Computed properties of As2Sb2S3Se3 (R3m)

This crystal was derived from Bi2Sb2S3Se3 (R3m; itself made from Bi2Sb2Se3Te3 by substitution) by replacing Bi by As.

Method
r2SCAN+D3(BJ): meta-GGA DFT (our DFT code), gave the structure
HSE06+D3(BJ): hybrid DFT (our DFT code), relaxed for itself
rVV10: plane-wave DFT (our DFT code), relaxed for itself

Computing times, on virtual CPUs of a shared AMD EPYC server
Method | k-points | One run
r2SCAN+D3(BJ) (our DFT code) | 7×7×7 | 2 min on 1 CPU
rVV10 (our DFT code) | 7×7×7 | 1.7 min on 1 CPU
r2SCAN (VASP) | 7×7×7 | not given
TM (VASP) | 7×7×7 | not given
DD-RSH-CAM (our DFT code) | 4×4×4 | 87 s on 2 CPUs
HSE06+D3(BJ) (our DFT code) | 4×4×4 | 1.7 min on 2 CPUs
One run is the wall time to compute the 10-atom cell from scratch, at fixed geometry with those k-points, plus any analysis of its bands, orbitals and charges, which differs between methods. One run of DD-RSH-CAM (our DFT code) leaves out the run for its permittivity. Semilocal runs correct the energies, forces and stresses of HSE06+D3(BJ) (our DFT code) for a coarse k-mesh, and a single run's time leaves them out.

A machine-learned potential finds that this structure, once disturbed, distorts and gains at least 6 meV per atom. Spin-orbit coupling is left out of the properties listed below, though the crystal holds Sb. The formation energy's elemental references include the S8 molecule. HSE06+D3(BJ) (our DFT code): In tests on layered crystals, this functional made a layer's own lattice about 1% too small, and put the layers about 3% too close. The HSE06+D3(BJ) k-mesh is coarse, which can put its gap about 0.05 eV off.

Structure
data_As2Sb2S3Se3
_symmetry_space_group_name_H-M 'R3m'
_symmetry_Int_Tables_number 160
_cell_length_a 3.82
_cell_length_b 3.82
_cell_length_c 55.933
_cell_angle_alpha 90
_cell_angle_beta 90
_cell_angle_gamma 120
loop_
_atom_site_label
_atom_site_fract_x
_atom_site_fract_y
_atom_site_fract_z
S1 0 0 0.3899
S2 0 0 0.6084
S3 0 0 0.1065
Se1 0 0 0.0031
Se2 0 0 0.5008
Se3 0 0 0.8908
Sb1 0 0 0.3015
Sb2 0 0 0.7994
As1 0 0 0.1987
As2 0 0 0.701

Stability
At 0 K, r2SCAN+D3(BJ) finds it unstable, with imaginary vibration at the zone centre (down to 62i cm⁻¹).

Properties
Property | r2SCAN+D3(BJ) | HSE06+D3(BJ) | rVV10
Band gap (eV) | 0.58 | 0.70 | 0.32
Formation energy (eV/atom) | −0.173 | −0.177 | −0.202
Volume per atom (Å³) | 23.56 | 22.28 | 24.61
Harmonic-mean electron mass (m_e) | 0.299 | 0.285 | 0.251
Harmonic-mean hole mass (m_e) | 0.57 | 1.03 | 0.28

In r2SCAN+D3(BJ) the gap is nearly direct; the valence edge is mainly S p and Se p.